Relaxed structures: Cs3BrI2

Films of Cs3BrI2 with (110) faces were cut to different thicknesses. Each has the bulk's composition, and bare surfaces. The in-plane lattice was held at the bulk's, and all atoms relaxed.

The (110) surface of Cs3BrI2 (P4/mmm), 6.3 Å film, relaxed in PBEsol (GPAW):
12
Lattice="6.2541 0 0 0 13.2979 0 0 0 16.127" pbc="T T F"
I 0 4.385 6.448
I 0 8.913 6.448
Cs 3.127 2.097 6.61
Cs 3.127 6.649 6.558
Cs 3.127 11.201 6.61
Br 0 0 6.654
Br 3.127 0 9.473
Cs 0 2.097 9.517
Cs 0 11.201 9.517
Cs 0 6.649 9.569
I 3.127 4.385 9.679
I 3.127 8.913 9.679

The (110) surface of Cs3BrI2 (P4/mmm), 9.4 Å film, relaxed in PBEsol (GPAW):
18
Lattice="6.2541 0 0 0 13.2979 0 0 0 19.2541" pbc="T T F"
I 0 4.372 6.419
I 0 8.926 6.419
Cs 3.127 6.649 6.455
Cs 3.127 2.082 6.629
Cs 3.127 11.216 6.629
Br 0 0 6.703
Br 3.127 0 9.627
Cs 0 2.106 9.627
I 3.127 4.413 9.627
Cs 0 6.649 9.627
I 3.127 8.885 9.627
Cs 0 11.192 9.627
Br 0 0 12.551
Cs 3.127 2.082 12.625
Cs 3.127 11.216 12.625
I 0 4.372 12.835
Cs 3.127 6.649 12.8
I 0 8.926 12.835

The (110) surface of Cs3BrI2 (P4/mmm), 12.5 Å film, relaxed in PBEsol (GPAW):
24
Lattice="6.2541 0 0 0 13.2979 0 0 0 22.3811" pbc="T T F"
I 0 4.358 6.402
Cs 3.127 6.649 6.437
I 0 8.94 6.402
Cs 3.127 2.075 6.641
Cs 3.127 11.223 6.641
Br 0 0 6.73
Cs 0 6.649 9.548
Cs 0 2.097 9.639
I 3.127 4.407 9.606
I 3.127 8.891 9.606
Cs 0 11.201 9.639
Br 3.127 0 9.658
Br 0 0 12.723
Cs 3.127 2.097 12.742
Cs 3.127 11.201 12.742
I 0 4.407 12.775
Cs 3.127 6.649 12.833
I 0 8.891 12.775
Br 3.127 0 15.651
Cs 0 2.075 15.74
Cs 0 11.223 15.74
Cs 0 6.649 15.944
I 3.127 4.358 15.979
I 3.127 8.94 15.979
